Tetragonal Sc2ZnSb4 from first principles

This crystal was modelled from Y2ZnSb4 (P-4m2) by replacing Y by Sc.

Structure relaxed by r2SCAN in the program VASP. Also run on that structure: the hybrid HSE06 (VASP). Relaxed separately: PBEsol (VASP) and the machine-learned potential PET-MAD-S 1.6.

Computing times, on virtual CPUs of a shared Intel Xeon server
Method | k-points | One run
r2SCAN (VASP) | 9×9×4 | not given
r2SCAN (GPAW) | 9×9×4 | 3.5 min on 8 CPUs
PBEsol (VASP) | 9×9×4 | not given
MS0 (VASP) | 9×9×4 | not given
SCAN (VASP) | 9×9×4 | not given
HSE06 (VASP) | 8×8×4 | not given
PET-MAD-S 1.6 | n/a | under 1 s on 1 CPU
One run is the wall time to compute the 7-atom cell from scratch, at fixed geometry with those k-points, plus any analysis of its bands, orbitals and charges, which differs between methods. HSE06 (VASP) takes its exact exchange from every second k-point along each axis.

HSE06 tends to make a metal's bands too wide and its moments too large, so a GGA is often nearer to measurement. The density of states is a broadened average over interpolated bands, and can be 20% or more from the value at the Fermi level itself.

Property | Method and value
Formation energy (eV/atom) | r2SCAN gives −0.557, PBEsol gives −0.515, PET-MAD-S 1.6 gives −0.572
Volume per atom (Å³) | r2SCAN gives 24.35, PBEsol gives 23.36, PET-MAD-S 1.6 gives 24.14
Bulk modulus (GPa) | PET-MAD-S 1.6 gives 62
Density of states at E_F (states/eV per atom) | r2SCAN gives 0.31, HSE06 gives 0.24, PBEsol gives 0.34

It has no band gap in r2SCAN, and the states at the Fermi level are mainly Sb p and Sc d. It has none in HSE06 either.

At 0 K, PET-MAD-S 1.6 finds no imaginary vibration in a supercell of 28 atoms.

The crystal is tetragonal (P-4m2). Its primitive cell in POSCAR format:
Sc2ZnSb4
1.0
4.177 0 0
0 4.177 0
0 0 9.7706
Zn Sc Sb
1 2 4
Direct
0 0 0
0 0.5 0.2595
0.5 0 0.7405
0.5 0.5 0.5
0 0 0.5
0 0.5 0.8342
0.5 0 0.1658